Relaxed structures: Al4NP2As

In Al4NP2As, every Al atom was replaced by B or Ga. Each began in the structure of Al4NP2As, and the atoms and the lattice relaxed within its symmetry.

Al4NP2As (Pmm2), relaxed in PBEsol (our DFT code):
{"group": "Pmm2", "cell": {"a": 3.735, "b": 3.739, "c": 10.203}, "sites": [["Al", "1a", 0, 0, 0.0525], ["Al", "1a", 0, 0, 0.4815], ["Al", "1d", 0.5, 0.5, 0.2072], ["Al", "1d", 0.5, 0.5, 0.7588], ["As", "1c", 0.5, 0, 0.905], ["N", "1b", 0, 0.5, 0.1305], ["P", "1b", 0, 0.5, 0.6201], ["P", "1c", 0.5, 0, 0.3443]]}

Al4NP2As (Pmm2), relaxed in AM05 (VASP):
{"group": "Pmm2", "cell": {"a": 3.739, "b": 3.745, "c": 10.193}, "sites": [["Al", "1a", 0, 0, 0.0535], ["Al", "1a", 0, 0, 0.4812], ["Al", "1d", 0.5, 0.5, 0.2066], ["Al", "1d", 0.5, 0.5, 0.7588], ["As", "1c", 0.5, 0, 0.9054], ["N", "1b", 0, 0.5, 0.1307], ["P", "1b", 0, 0.5, 0.6199], ["P", "1c", 0.5, 0, 0.3439]]}

Al4NP2As (Pmm2), relaxed in r2SCAN+SOC (our DFT code):
{"group": "Pmm2", "cell": {"a": 3.729, "b": 3.732, "c": 10.29}, "sites": [["Al", "1a", 0, 0, 0.0493], ["Al", "1a", 0, 0, 0.4826], ["Al", "1d", 0.5, 0.5, 0.2098], ["Al", "1d", 0.5, 0.5, 0.7583], ["As", "1c", 0.5, 0, 0.9033], ["N", "1b", 0, 0.5, 0.1301], ["P", "1b", 0, 0.5, 0.6204], ["P", "1c", 0.5, 0, 0.3462]]}

Al4NP2As (Pmm2), relaxed in mBEEF (VASP):
{"group": "Pmm2", "cell": {"a": 3.718, "b": 3.723, "c": 10.264}, "sites": [["Al", "1a", 0, 0, 0.0492], ["Al", "1a", 0, 0, 0.4827], ["Al", "1d", 0.5, 0.5, 0.2103], ["Al", "1d", 0.5, 0.5, 0.7579], ["As", "1c", 0.5, 0, 0.9029], ["N", "1b", 0, 0.5, 0.1303], ["P", "1b", 0, 0.5, 0.6202], ["P", "1c", 0.5, 0, 0.3464]]}

Al4NP2As (Pmm2), relaxed in r2SCAN0 (our DFT code):
{"group": "Pmm2", "cell": {"a": 3.714, "b": 3.717, "c": 10.247}, "sites": [["Al", "1a", 0, 0, 0.0498], ["Al", "1a", 0, 0, 0.4824], ["Al", "1d", 0.5, 0.5, 0.2091], ["Al", "1d", 0.5, 0.5, 0.7587], ["As", "1c", 0.5, 0, 0.9038], ["N", "1b", 0, 0.5, 0.13], ["P", "1b", 0, 0.5, 0.6205], ["P", "1c", 0.5, 0, 0.3457]]}

Al4NP2As (Pmm2), relaxed in LDA (CP2K):
{"group": "Pmm2", "cell": {"a": 3.703, "b": 3.704, "c": 10.166}, "sites": [["Al", "1a", 0, 0, 0.0504], ["Al", "1a", 0, 0, 0.4821], ["Al", "1d", 0.5, 0.5, 0.2089], ["Al", "1d", 0.5, 0.5, 0.7584], ["As", "1c", 0.5, 0, 0.9039], ["N", "1b", 0, 0.5, 0.1304], ["P", "1b", 0, 0.5, 0.6203], ["P", "1c", 0.5, 0, 0.3457]]}

B4NP2As (Pmm2), unstable to distortion according to a learned potential, relaxed in PBEsol (our DFT code):
{"group": "Pmm2", "cell": {"a": 3.095, "b": 3.105, "c": 8.75}, "sites": [["As", "1b", 0, 0.5, 0.1083], ["B", "1a", 0, 0, 0.5115], ["B", "1a", 0, 0, 0.9641], ["B", "1d", 0.5, 0.5, 0.2514], ["B", "1d", 0.5, 0.5, 0.7736], ["N", "1c", 0.5, 0, 0.8696], ["P", "1b", 0, 0.5, 0.6414], ["P", "1c", 0.5, 0, 0.3802]]}

B4NP2As (Pmm2), unstable to distortion according to a learned potential, relaxed in AM05 (VASP):
{"group": "Pmm2", "cell": {"a": 3.095, "b": 3.105, "c": 8.755}, "sites": [["As", "1b", 0, 0.5, 0.1083], ["B", "1a", 0, 0, 0.5116], ["B", "1a", 0, 0, 0.9636], ["B", "1d", 0.5, 0.5, 0.2518], ["B", "1d", 0.5, 0.5, 0.7736], ["N", "1c", 0.5, 0, 0.8694], ["P", "1b", 0, 0.5, 0.6413], ["P", "1c", 0.5, 0, 0.3804]]}

B4NP2As (Pmm2), unstable to distortion according to a learned potential, relaxed in r2SCAN+SOC (our DFT code):
{"group": "Pmm2", "cell": {"a": 3.11, "b": 3.119, "c": 8.772}, "sites": [["As", "1b", 0, 0.5, 0.1087], ["B", "1a", 0, 0, 0.5111], ["B", "1a", 0, 0, 0.966], ["B", "1d", 0.5, 0.5, 0.2514], ["B", "1d", 0.5, 0.5, 0.7721], ["N", "1c", 0.5, 0, 0.8698], ["P", "1b", 0, 0.5, 0.641], ["P", "1c", 0.5, 0, 0.38]]}

B4NP2As (Pmm2), unstable to distortion according to a learned potential, relaxed in mBEEF (VASP):
{"group": "Pmm2", "cell": {"a": 3.099, "b": 3.108, "c": 8.749}, "sites": [["As", "1b", 0, 0.5, 0.109], ["B", "1a", 0, 0, 0.511], ["B", "1a", 0, 0, 0.966], ["B", "1d", 0.5, 0.5, 0.252], ["B", "1d", 0.5, 0.5, 0.7715], ["N", "1c", 0.5, 0, 0.8696], ["P", "1b", 0, 0.5, 0.6406], ["P", "1c", 0.5, 0, 0.3802]]}

B4NP2As (Pmm2), unstable to distortion according to a learned potential, relaxed in r2SCAN0 (our DFT code):
{"group": "Pmm2", "cell": {"a": 3.093, "b": 3.102, "c": 8.737}, "sites": [["As", "1b", 0, 0.5, 0.1086], ["B", "1a", 0, 0, 0.5111], ["B", "1a", 0, 0, 0.9654], ["B", "1d", 0.5, 0.5, 0.251], ["B", "1d", 0.5, 0.5, 0.773], ["N", "1c", 0.5, 0, 0.8698], ["P", "1b", 0, 0.5, 0.6411], ["P", "1c", 0.5, 0, 0.3799]]}

B4NP2As (Pmm2), unstable to distortion according to a learned potential, relaxed in LDA (CP2K):
{"group": "Pmm2", "cell": {"a": 3.071, "b": 3.081, "c": 8.693}, "sites": [["As", "1b", 0, 0.5, 0.1085], ["B", "1a", 0, 0, 0.5112], ["B", "1a", 0, 0, 0.9646], ["B", "1d", 0.5, 0.5, 0.2514], ["B", "1d", 0.5, 0.5, 0.7734], ["N", "1c", 0.5, 0, 0.8699], ["P", "1b", 0, 0.5, 0.6411], ["P", "1c", 0.5, 0, 0.3799]]}

Ga4NP2As (Pmm2), relaxed in HSE06 (our DFT code):
{"group": "Pmm2", "cell": {"a": 3.745, "b": 3.746, "c": 10.458}, "sites": [["As", "1c", 0.5, 0, 0.8963], ["Ga", "1a", 0, 0, 0.0392], ["Ga", "1a", 0, 0, 0.4862], ["Ga", "1d", 0.5, 0.5, 0.2203], ["Ga", "1d", 0.5, 0.5, 0.7541], ["N", "1b", 0, 0.5, 0.1302], ["P", "1b", 0, 0.5, 0.6203], ["P", "1c", 0.5, 0, 0.3533]]}

Ga4NP2As (Pmm2), relaxed in PBEsol (our DFT code):
{"group": "Pmm2", "cell": {"a": 3.735, "b": 3.735, "c": 10.414}, "sites": [["As", "1c", 0.5, 0, 0.8961], ["Ga", "1a", 0, 0, 0.0393], ["Ga", "1a", 0, 0, 0.4862], ["Ga", "1d", 0.5, 0.5, 0.2206], ["Ga", "1d", 0.5, 0.5, 0.7538], ["N", "1b", 0, 0.5, 0.1304], ["P", "1b", 0, 0.5, 0.6202], ["P", "1c", 0.5, 0, 0.3536]]}

Ga4NP2As (Pmm2), relaxed in AM05 (VASP):
{"group": "Pmm2", "cell": {"a": 3.736, "b": 3.737, "c": 10.425}, "sites": [["As", "1c", 0.5, 0, 0.8959], ["Ga", "1a", 0, 0, 0.039], ["Ga", "1a", 0, 0, 0.4863], ["Ga", "1d", 0.5, 0.5, 0.221], ["Ga", "1d", 0.5, 0.5, 0.7535], ["N", "1b", 0, 0.5, 0.1304], ["P", "1b", 0, 0.5, 0.6201], ["P", "1c", 0.5, 0, 0.3538]]}

Ga4NP2As (Pmm2), relaxed in r2SCAN+SOC (our DFT code):
{"group": "Pmm2", "cell": {"a": 3.74, "b": 3.741, "c": 10.435}, "sites": [["As", "1b", 0, 0.5, 0.1041], ["Ga", "1a", 0, 0, 0.5136], ["Ga", "1a", 0, 0, 0.9615], ["Ga", "1d", 0.5, 0.5, 0.2461], ["Ga", "1d", 0.5, 0.5, 0.779], ["N", "1c", 0.5, 0, 0.8699], ["P", "1b", 0, 0.5, 0.6462], ["P", "1c", 0.5, 0, 0.3796]]}

Ga4NP2As (Pmm2), relaxed in mBEEF (VASP):
{"group": "Pmm2", "cell": {"a": 3.723, "b": 3.73, "c": 10.518}, "sites": [["As", "1c", 0.5, 0, 0.895], ["Ga", "1a", 0, 0, 0.038], ["Ga", "1a", 0, 0, 0.4867], ["Ga", "1d", 0.5, 0.5, 0.2222], ["Ga", "1d", 0.5, 0.5, 0.7535], ["N", "1b", 0, 0.5, 0.1302], ["P", "1b", 0, 0.5, 0.62], ["P", "1c", 0.5, 0, 0.3543]]}

Ga4NP2As (Pmm2), relaxed in r2SCAN0 (our DFT code):
{"group": "Pmm2", "cell": {"a": 3.721, "b": 3.722, "c": 10.396}, "sites": [["As", "1b", 0, 0.5, 0.1035], ["Ga", "1a", 0, 0, 0.5137], ["Ga", "1a", 0, 0, 0.961], ["Ga", "1d", 0.5, 0.5, 0.2455], ["Ga", "1d", 0.5, 0.5, 0.7799], ["N", "1c", 0.5, 0, 0.8701], ["P", "1b", 0, 0.5, 0.6468], ["P", "1c", 0.5, 0, 0.3794]]}

Ga4NP2As (Pmm2), relaxed in LDA (CP2K):
{"group": "Pmm2", "cell": {"a": 3.711, "b": 3.712, "c": 10.357}, "sites": [["As", "1b", 0, 0.5, 0.1043], ["Ga", "1a", 0, 0, 0.5137], ["Ga", "1a", 0, 0, 0.9615], ["Ga", "1d", 0.5, 0.5, 0.2465], ["Ga", "1d", 0.5, 0.5, 0.7787], ["N", "1c", 0.5, 0, 0.8696], ["P", "1b", 0, 0.5, 0.646], ["P", "1c", 0.5, 0, 0.3799]]}

Ga4NP2As (Pmm2), held on the lattice of Al4NP2As, relaxed in HSE06 (our DFT code):
{"group": "Pmm2", "cell": {"a": 3.73, "b": 3.734, "c": 10.254}, "sites": [["As", "1c", 0.5, 0, 0.897], ["Ga", "1a", 0, 0, 0.0405], ["Ga", "1a", 0, 0, 0.4858], ["Ga", "1d", 0.5, 0.5, 0.2192], ["Ga", "1d", 0.5, 0.5, 0.7544], ["N", "1b", 0, 0.5, 0.1302], ["P", "1b", 0, 0.5, 0.6202], ["P", "1c", 0.5, 0, 0.3526]]}

Ga4NP2As (Pmm2), held on the lattice of Al4NP2As, relaxed in PBEsol (our DFT code):
{"group": "Pmm2", "cell": {"a": 3.735, "b": 3.739, "c": 10.203}, "sites": [["As", "1c", 0.5, 0, 0.8968], ["Ga", "1a", 0, 0, 0.0406], ["Ga", "1a", 0, 0, 0.4858], ["Ga", "1d", 0.5, 0.5, 0.2195], ["Ga", "1d", 0.5, 0.5, 0.7541], ["N", "1b", 0, 0.5, 0.1305], ["P", "1b", 0, 0.5, 0.62], ["P", "1c", 0.5, 0, 0.3527]]}

Ga4NP2As (Pmm2), held on the lattice of Al4NP2As, relaxed in AM05 (VASP):
{"group": "Pmm2", "cell": {"a": 3.739, "b": 3.745, "c": 10.192}, "sites": [["As", "1c", 0.5, 0, 0.8967], ["Ga", "1a", 0, 0, 0.0406], ["Ga", "1a", 0, 0, 0.4858], ["Ga", "1d", 0.5, 0.5, 0.2197], ["Ga", "1d", 0.5, 0.5, 0.7539], ["N", "1b", 0, 0.5, 0.1306], ["P", "1b", 0, 0.5, 0.6199], ["P", "1c", 0.5, 0, 0.3528]]}

Ga4NP2As (Pmm2), held on the lattice of Al4NP2As, relaxed in r2SCAN+SOC (our DFT code):
{"group": "Pmm2", "cell": {"a": 3.729, "b": 3.732, "c": 10.29}, "sites": [["As", "1c", 0.5, 0, 0.8963], ["Ga", "1a", 0, 0, 0.0393], ["Ga", "1a", 0, 0, 0.4862], ["Ga", "1d", 0.5, 0.5, 0.2203], ["Ga", "1d", 0.5, 0.5, 0.7541], ["N", "1b", 0, 0.5, 0.1302], ["P", "1b", 0, 0.5, 0.6203], ["P", "1c", 0.5, 0, 0.3532]]}

Ga4NP2As (Pmm2), held on the lattice of Al4NP2As, relaxed in mBEEF (VASP):
{"group": "Pmm2", "cell": {"a": 3.718, "b": 3.723, "c": 10.264}, "sites": [["As", "1c", 0.5, 0, 0.8961], ["Ga", "1a", 0, 0, 0.039], ["Ga", "1a", 0, 0, 0.4868], ["Ga", "1d", 0.5, 0.5, 0.2199], ["Ga", "1d", 0.5, 0.5, 0.7542], ["N", "1b", 0, 0.5, 0.1299], ["P", "1b", 0, 0.5, 0.6206], ["P", "1c", 0.5, 0, 0.3535]]}

Ga4NP2As (Pmm2), held on the lattice of Al4NP2As, relaxed in r2SCAN0 (our DFT code):
{"group": "Pmm2", "cell": {"a": 3.714, "b": 3.717, "c": 10.247}, "sites": [["As", "1c", 0.5, 0, 0.8969], ["Ga", "1a", 0, 0, 0.04], ["Ga", "1a", 0, 0, 0.486], ["Ga", "1d", 0.5, 0.5, 0.2193], ["Ga", "1d", 0.5, 0.5, 0.7547], ["N", "1b", 0, 0.5, 0.13], ["P", "1b", 0, 0.5, 0.6205], ["P", "1c", 0.5, 0, 0.3527]]}

Ga4NP2As (Pmm2), held on the lattice of Al4NP2As, relaxed in LDA (CP2K):
{"group": "Pmm2", "cell": {"a": 3.703, "b": 3.704, "c": 10.165}, "sites": [["As", "1c", 0.5, 0, 0.8963], ["Ga", "1a", 0, 0, 0.0397], ["Ga", "1a", 0, 0, 0.486], ["Ga", "1d", 0.5, 0.5, 0.2204], ["Ga", "1d", 0.5, 0.5, 0.7537], ["N", "1b", 0, 0.5, 0.1305], ["P", "1b", 0, 0.5, 0.62], ["P", "1c", 0.5, 0, 0.3533]]}
